Monoclinic HfGeSi2O8 from first principles

HfGeSi2O8 was built from SnSiO4 (P21; itself made from SiO2 by substitution) by replacing Sn by Hf, then replacing 50% of the Hf by Ge in an ordered pattern.

How was it computed?
The DFT code relaxed the cell in PBEsol, with the DFT code's soft PAW datasets, plane waves to 420 eV, Gaussian smearing of 0.02 eV. That geometry also served for the hybrid PBE0. A copy was also relaxed with the machine-learned potential MACE-MPA-0.

Computing times, on virtual CPUs of a shared Intel Xeon (Granite Rapids) server
Method | k-points | One run
PBEsol | 3×3×3 | 3.1 min on 1 CPU
r2SCAN | 3×3×3 | 62 s on 2 CPUs
PBE0 | 2×2×2 | 8.8 min on 4 CPUs
MACE-MPA-0 | n/a | under 1 s on 1 CPU
One run is the wall time to compute the 24-atom cell from scratch, at fixed geometry with those k-points, plus any analysis of its bands, orbitals and charges, which differs between methods.

What does the calculation predict?
Method | Band gap (eV) | Formation energy (eV/atom) | Volume per atom (Å³) | Bulk modulus (GPa)
PBEsol | 4.71 | −2.621 | 18.04 | n/a
PBE0 | 7.22 | n/a | n/a | n/a
MACE-MPA-0 | n/a | −2.780 | 18.33 | 24

In PBEsol the gap is nearly direct; the valence edge is mainly O p.

What is known of its stability?
At 0 K, MACE-MPA-0 finds no imaginary vibration at the zone centre.

Where are the atoms?
data_HfGeSi2O8
_symmetry_space_group_name_H-M 'P21'
_symmetry_Int_Tables_number 4
_cell_length_a 7.47
_cell_length_b 7.666
_cell_length_c 7.559
_cell_angle_alpha 90
_cell_angle_beta 90.22
_cell_angle_gamma 90
loop_
_atom_site_label
_atom_site_fract_x
_atom_site_fract_y
_atom_site_fract_z
O1 0.0625 0.3406 0.9037
O2 0.3117 0.1684 0.36
O3 0.6736 0.1028 0.2381
O4 0.456 0.3409 0.0686
O5 0.1129 0.8791 0.4014
O6 0.1207 0.1187 0.6464
O7 0.1889 0.6199 0.1808
O8 0.5841 0.4273 0.4157
Si1 0.2401 0.0211 0.4983
Si2 0.0309 0.74 0.2616
Ge1 0.5103 0.2587 0.2781
Hf1 0.2605 0.4825 0.9793